Tetragonal V4Fe2NiPtSn4 from first principles

V4Fe2NiPtSn4 was built from Nb2FePtSn2 (I-42d) by replacing 50% of the Pt by Ni in an ordered pattern, then replacing Nb by V.

Method
Structure relaxed by HSE06 in our DFT code. Relaxed separately: r2SCAN (our DFT code) and the machine-learned potential MACE-MPA-0.

Computing times, on virtual CPUs of a shared AMD EPYC server
Method | k-points | One run
HSE06 (our DFT code) | 3×3×3 | 62 s on 2 CPUs
r2SCAN (our DFT code) | 6×6×6 | 2.1 min on 1 CPU
rSCAN (VASP) | 6×6×6 | not given
TASK (VASP) | 6×6×6 | not given
SCAN0 (VASP) | 3×3×3 | not given
MACE-MPA-0 | n/a | under 1 s on 1 CPU
One run is the wall time to compute the 12-atom cell from scratch, at fixed geometry with those k-points, plus any analysis of its bands, orbitals and charges, which differs between methods. Semilocal runs correct the energies, forces and stresses of HSE06 (our DFT code) for a coarse k-mesh, and a single run's time leaves them out.

The properties listed below are for a state with no moment on Fe or Ni. Spin-orbit coupling is left out of the properties listed below, though the crystal holds Pt. The HSE06 k-mesh is coarse, which can put its gap about 0.05 eV off.

Structure
data_V4Fe2NiPtSn4
_symmetry_space_group_name_H-M 'I-4'
_symmetry_Int_Tables_number 82
_cell_length_a 5.845
_cell_length_b 5.845
_cell_length_c 11.62
_cell_angle_alpha 90
_cell_angle_beta 90
_cell_angle_gamma 90
loop_
_atom_site_label
_atom_site_fract_x
_atom_site_fract_y
_atom_site_fract_z
Fe1 0 0.5 0.25
Fe2 0 0 0
V1 0.2474 0.2726 0.3766
Sn1 0.2488 0.2376 0.1312
Ni1 0.5 0 0.25
Pt1 0 0 0.5

Properties
Property | HSE06 | r2SCAN | MACE-MPA-0
Band gap (eV) | 0.83 | 0.51 | n/a
Formation energy (eV/atom) | 0.034 | −0.095 | −0.085
Volume per atom (Å³) | 16.54 | 16.83 | 17.39
Bulk modulus (GPa) | 168 | 160 | 130
Harmonic-mean hole mass (m_e) | n/a | 1.24 | n/a
Shear modulus (GPa) | 40 | 52 | 32

In HSE06 the gap is indirect. SCAN0 typically makes a semiconductor's gap 0.7 eV too wide. The hybrid SCAN0 in the program VASP disagrees on the band gap, giving 1.67 eV.

Stability
At 0 K, PBEsol in our DFT code finds no imaginary vibration at the zone centre. In HSE06 it is unstable against its elements.